Relaxed structures: RuCu2O5

One point defect at a time was put into RuCu2O5: O vacancy (4-fold site); O vacancy (1-fold site); Ru-on-Cu antisite (4-fold site). The perfect cell has 32 atoms. Its lattice was held, and the atoms relaxed.

RuCu2O5 (C2/m), relaxed in r2SCAN:
{"group": "C2/m", "cell": {"a": 9.478, "b": 6.419, "c": 8.398, "beta": 123.13}, "sites": [["Cu", "4e", 0.25, 0.25, 0], ["Cu", "4i", 0.0703, 0, 0.1994], ["O", "4i", 0.1639, 0, 0.0335], ["O", "4i", 0.2187, 0.5, 0.5657], ["O", "4i", 0.2273, 0.5, 0.2053], ["O", "8j", 0.0198, 0.2791, 0.7826], ["Ru", "4i", 0.12, 0.5, 0.318]]}

RuCu2O5 (C2/m), relaxed in PBEsol:
{"group": "C2/m", "cell": {"a": 9.546, "b": 6.33, "c": 8.293, "beta": 121.94}, "sites": [["Cu", "4e", 0.25, 0.25, 0], ["Cu", "4i", 0.0665, 0, 0.1989], ["O", "4i", 0.1611, 0, 0.0353], ["O", "4i", 0.2146, 0.5, 0.1847], ["O", "4i", 0.2345, 0.5, 0.5613], ["O", "8j", 0.022, 0.2795, 0.7776], ["Ru", "4i", 0.1175, 0.5, 0.3126]]}

RuCu2O5 (C2/m), relaxed in r2SCAN+D3(BJ):
{"group": "C2/m", "cell": {"a": 9.412, "b": 6.341, "c": 8.213, "beta": 121.74}, "sites": [["Cu", "4e", 0.25, 0.25, 0], ["Cu", "4i", 0.0672, 0, 0.2023], ["O", "4i", 0.1596, 0, 0.0323], ["O", "4i", 0.2113, 0.5, 0.1906], ["O", "4i", 0.2212, 0.5, 0.5703], ["O", "8j", 0.0259, 0.2771, 0.7717], ["Ru", "4i", 0.1131, 0.5, 0.3194]]}

A neutral O vacancy (4-fold site) in RuCu2O5 (C2/m), 32-atom cell, relaxed in r2SCAN:
31
Lattice="0 -6.4187 0 -0.4726 3.2094 -7.019 9.4675 0 -0.4362" pbc="T T T"
O 5.731 0 -7.008
O 8.004 -1.378 -5.969
O 8.004 1.378 -5.969
O 5.544 -3.209 -5.875
Cu 8.495 -3.209 -5.859
O 0.976 0 -5.946
Cu 4.112 0 -5.884
O 3.099 -1.817 -5.67
O 3.099 1.817 -5.67
Ru 9.025 0 -5.376
Ru 4.028 -3.209 -5.027
O 4.548 0 -4.044
O 0.205 -3.209 -3.94
O 9.076 0 -3.647
O 3.995 -3.209 -3.278
Ru 4.7 0 -2.308
Ru 0.191 -3.209 -2.176
O 8.122 -3.209 -1.753
O 5.733 -5.038 -1.738
Cu 5.123 -3.209 -1.711
O 5.733 -1.38 -1.738
O 1.016 -4.664 -1.439
O 1.016 -1.755 -1.439
Cu 0.194 0 -1.325
O 3.251 0 -1.225
O 8.104 0 -0.621
O 3.556 -3.209 -0.49
Cu 7.157 -4.79 -0.384
Cu 7.157 -1.628 -0.384
Cu 2.484 -4.796 -0.259
Cu 2.484 -1.623 -0.259

A neutral O vacancy (4-fold site) in RuCu2O5 (C2/m), 32-atom cell, relaxed in PBEsol:
31
Lattice="0 -6.3301 0 -0.5921 3.1651 -7.0226 9.542 0 -0.2802" pbc="T T T"
O 5.618 0 -6.92
O 0.835 0 -5.962
O 5.432 -3.165 -5.939
O 7.921 -1.352 -5.758
Cu 4.017 0 -5.804
O 7.921 1.352 -5.758
Cu 8.434 -3.165 -5.685
O 2.965 -1.792 -5.596
O 2.965 1.792 -5.596
Ru 8.978 0 -5.196
Ru 3.956 -3.165 -5.004
O 4.46 0 -3.975
O 0.042 -3.165 -3.9
O 9.165 0 -3.474
O 4.106 -3.165 -3.264
Ru 4.756 0 -2.256
Ru 0.17 -3.165 -2.146
O 5.818 -4.969 -1.73
O 5.818 -1.361 -1.73
Cu 5.133 -3.165 -1.633
O 8.211 -3.165 -1.492
O 1.055 -4.597 -1.437
O 1.055 -1.733 -1.437
Cu 0.229 0 -1.295
O 3.327 0 -1.152
O 8.202 0 -0.466
O 3.59 -3.165 -0.432
Cu 7.214 -4.722 -0.264
Cu 7.214 -1.608 -0.264
Cu 2.488 -4.733 -0.209
Cu 2.488 -1.597 -0.209

A neutral O vacancy (4-fold site) in RuCu2O5 (C2/m), 32-atom cell, relaxed in r2SCAN+D3(BJ):
31
Lattice="0 -6.3409 0 -0.588 3.1704 -6.9708 9.4078 0 -0.2734" pbc="T T T"
O 5.56 0 -6.859
O 0.799 0 -5.959
O 5.307 -3.17 -5.814
Cu 8.346 -3.17 -5.674
O 7.784 -1.368 -5.732
Cu 3.963 0 -5.75
O 7.784 1.368 -5.732
O 2.864 -1.778 -5.482
O 2.864 1.778 -5.482
Ru 8.822 0 -5.158
Ru 3.825 -3.17 -4.898
O 0.172 -3.17 -3.967
O 4.406 0 -3.93
O 8.951 0 -3.435
O 3.902 -3.17 -3.152
Ru 0.227 -3.17 -2.204
Ru 4.69 0 -2.21
O 5.772 -4.974 -1.717
O 5.772 -1.367 -1.717
Cu 5.098 -3.17 -1.64
O 8.121 -3.17 -1.578
O 1.088 -4.61 -1.489
O 1.088 -1.73 -1.489
Cu 0.26 0 -1.312
O 3.29 0 -1.071
O 8.087 0 -0.485
O 3.565 -3.17 -0.404
Cu 7.119 -4.734 -0.269
Cu 7.119 -1.607 -0.269
Cu 2.43 -4.729 -0.161
Cu 2.43 -1.612 -0.161

A neutral O vacancy (1-fold site) in RuCu2O5 (C2/m), 32-atom cell, relaxed in r2SCAN:
31
Lattice="0 -6.4187 0 -0.4726 3.2094 -7.019 9.4675 0 -0.4362" pbc="T T T"
Cu 6.616 -1.628 -7.253
Cu 6.565 1.596 -7.255
O 5.677 -0.027 -7.053
O 0.818 -3.216 -6.942
Cu 8.804 -3.278 -5.979
O 5.566 -3.221 -5.879
O 7.93 1.341 -5.887
O 3.15 -1.822 -5.762
O 7.905 -1.472 -5.789
Cu 3.904 -0.016 -5.808
O 3.163 1.815 -5.743
O 0.876 -0.113 -5.287
Ru 8.77 -0.047 -5.075
Ru 4.052 -3.207 -5.036
O 0.588 -3.552 -4.161
O 4.953 0.029 -4.19
O 8.443 0.039 -3.358
O 3.98 -3.179 -3.288
Ru 0.759 -3.117 -2.486
Ru 4.954 0.043 -2.433
O 1.348 -1.473 -2.044
O 5.907 -4.974 -1.8
O 5.787 -1.404 -1.729
Cu 4.864 -3.243 -1.583
O 3.474 0.15 -1.533
Cu -0.018 -0.356 -1.348
O 0.584 -4.188 -1.116
O 8.019 -0.027 -0.556
O 3.23 -3.183 -0.419
Cu 2.441 -1.462 -0.303
Cu 2.184 -4.778 -0.155

A neutral O vacancy (1-fold site) in RuCu2O5 (C2/m), 32-atom cell, relaxed in PBEsol:
31
Lattice="0 -6.3301 0 -0.5921 3.1651 -7.0226 9.542 0 -0.2802" pbc="T T T"
Cu 6.536 -1.614 -7.131
Cu 6.483 1.579 -7.126
O 0.701 -3.188 -6.933
O 5.576 -0.03 -6.934
O 5.476 -3.16 -5.85
Cu 8.749 -3.212 -5.844
O 7.863 -1.434 -5.664
Cu 3.885 -0.032 -5.744
O 7.83 1.353 -5.696
O 3.036 -1.792 -5.635
O 3.082 1.767 -5.623
O 0.747 -0.041 -5.436
Ru 3.977 -3.164 -4.959
Ru 8.748 -0.019 -4.97
O 0.416 -3.454 -4.141
O 4.864 0.001 -4.075
O 4.035 -3.174 -3.213
O 8.575 0.005 -3.233
Ru 0.691 -3.025 -2.475
Ru 4.967 0.035 -2.324
O 1.39 -1.428 -2.078
O 5.949 -4.912 -1.716
O 5.839 -1.396 -1.653
Cu 4.901 -3.194 -1.509
O 3.497 0.115 -1.386
Cu -0.003 -0.406 -1.348
O 0.631 -4.112 -1.119
O 3.293 -3.153 -0.36
O 8.104 -0.035 -0.433
Cu 2.468 -1.469 -0.216
Cu 2.226 -4.723 -0.125

A neutral O vacancy (1-fold site) in RuCu2O5 (C2/m), 32-atom cell, relaxed in r2SCAN+D3(BJ):
31
Lattice="0 -6.3409 0 -0.588 3.1704 -6.9708 9.4078 0 -0.2734" pbc="T T T"
Cu 6.471 -1.608 -7.1
Cu 6.41 1.566 -7.108
O 0.687 -3.195 -6.874
O 5.505 -0.036 -6.912
O 5.388 -3.174 -5.785
Cu 8.606 -3.233 -5.762
Cu 3.8 -0.035 -5.686
O 7.704 1.339 -5.66
O 2.967 -1.799 -5.594
O 7.724 -1.448 -5.588
O 2.989 1.769 -5.559
O 0.746 -0.061 -5.326
Ru 3.895 -3.171 -4.903
Ru 8.604 -0.028 -4.889
O 0.432 -3.524 -4.103
O 4.897 0.072 -4.106
O 3.897 -3.065 -3.158
O 8.352 0.023 -3.163
Ru 0.665 -3.057 -2.443
Ru 4.955 0.032 -2.352
O 1.378 -1.448 -2.075
O 5.932 -4.91 -1.754
O 5.821 -1.41 -1.687
Cu 4.847 -3.24 -1.516
O 3.499 0.14 -1.408
Cu 0.01 -0.39 -1.349
O 0.556 -4.11 -1.059
O 3.24 -3.157 -0.357
O 7.995 -0.034 -0.426
Cu 2.426 -1.473 -0.222
Cu 2.173 -4.724 -0.111

A neutral Ru-on-Cu antisite (4-fold site) in RuCu2O5 (C2/m), 32-atom cell, relaxed in r2SCAN:
32
Lattice="0 -6.4187 0 -0.4726 3.2094 -7.019 9.4675 0 -0.4362" pbc="T T T"
O 5.669 0.007 -7.019
O 0.905 -3.208 -6.735
Cu 8.671 -3.249 -5.962
O 7.953 -1.472 -5.957
O 8.045 1.298 -5.996
O 5.676 -3.273 -5.824
O 3.329 -1.84 -5.76
O 1.022 -0.364 -5.752
Cu 4.091 0.025 -5.799
O 3.129 1.778 -5.694
Ru 8.961 -0.098 -5.29
Ru 4.16 -3.299 -4.999
O 4.847 0.527 -4.095
O 0.235 -3.56 -3.946
O 8.881 -0.527 -3.578
O 4.026 -2.858 -3.292
Ru 4.768 0.098 -2.383
Ru 0.101 -3.119 -2.238
O 8.053 -3.146 -1.849
O 5.776 -4.947 -1.717
Cu 5.058 -3.169 -1.711
O 5.684 -1.298 -1.678
O 0.932 -4.578 -1.477
O 1.132 -1.778 -1.543
O 3.239 0.364 -1.485
Cu 0.17 -0.025 -1.439
O 8.06 -0.007 -0.654
O 3.357 -3.211 -0.503
Cu 7.101 -4.814 -0.327
Cu 7.101 -1.605 -0.327
Ru 2.367 -4.814 -0.109
Cu 2.367 -1.605 -0.109

A neutral Ru-on-Cu antisite (4-fold site) in RuCu2O5 (C2/m), 32-atom cell, relaxed in PBEsol:
32
Lattice="0 -6.3301 0 -0.5921 3.1651 -7.0226 9.542 0 -0.2802" pbc="T T T"
O 5.556 0.013 -6.947
O 0.798 -3.148 -6.647
O 5.549 -3.211 -5.89
O 0.854 -0.272 -5.86
Cu 8.66 -3.21 -5.777
O 7.861 -1.46 -5.754
O 3.185 -1.787 -5.696
Cu 4.054 0.022 -5.74
O 7.929 1.285 -5.729
O 3.028 1.736 -5.642
Ru 8.908 -0.113 -5.148
Ru 4.063 -3.244 -4.982
O 4.717 0.518 -4.008
O 0.135 -3.5 -3.895
O 9.003 -0.518 -3.435
O 4.044 -2.83 -3.268
Ru 4.813 0.113 -2.295
Ru 0.115 -3.086 -2.181
O 5.86 -4.87 -1.689
Cu 5.061 -3.12 -1.666
O 5.792 -1.285 -1.714
O 8.172 -3.119 -1.553
O 0.994 -4.543 -1.467
O 1.15 -1.736 -1.52
Cu 0.125 -0.022 -1.423
O 3.325 0.272 -1.303
O 3.381 -3.182 -0.516
O 8.165 -0.013 -0.496
Cu 7.156 -4.748 -0.21
Cu 7.156 -1.583 -0.21
Ru 2.385 -4.748 -0.07
Cu 2.385 -1.583 -0.07

A neutral Ru-on-Cu antisite (4-fold site) in RuCu2O5 (C2/m), 32-atom cell, relaxed in r2SCAN+D3(BJ):
32
Lattice="0 -6.3409 0 -0.588 3.1704 -6.9708 9.4078 0 -0.2734" pbc="T T T"
O 5.47 0.001 -6.886
O 0.723 -3.176 -6.684
O 5.409 -3.215 -5.83
O 0.787 -0.277 -5.813
Cu 8.482 -3.207 -5.721
O 7.674 -1.464 -5.651
Cu 3.924 0.051 -5.671
O 7.749 1.29 -5.674
O 3.057 -1.806 -5.552
O 2.866 1.741 -5.492
Ru 8.734 -0.097 -5.063
Ru 3.964 -3.275 -4.878
O 4.733 0.595 -4.026
O 0.15 -3.577 -3.927
O 8.791 -0.595 -3.355
O 3.966 -2.764 -3.18
Ru 4.789 0.097 -2.318
Ru 0.152 -3.066 -2.23
O 5.85 -4.877 -1.73
Cu 5.041 -3.134 -1.66
O 5.775 -1.29 -1.706
O 1.059 -4.534 -1.555
O 8.115 -3.126 -1.551
O 1.249 -1.741 -1.616
Cu 0.192 -0.051 -1.437
O 3.329 0.277 -1.294
O 8.054 -0.001 -0.495
O 3.393 -3.165 -0.424
Cu 7.056 -4.756 -0.205
Cu 7.056 -1.585 -0.205
Ru 2.352 -4.756 -0.068
Cu 2.352 -1.585 -0.068
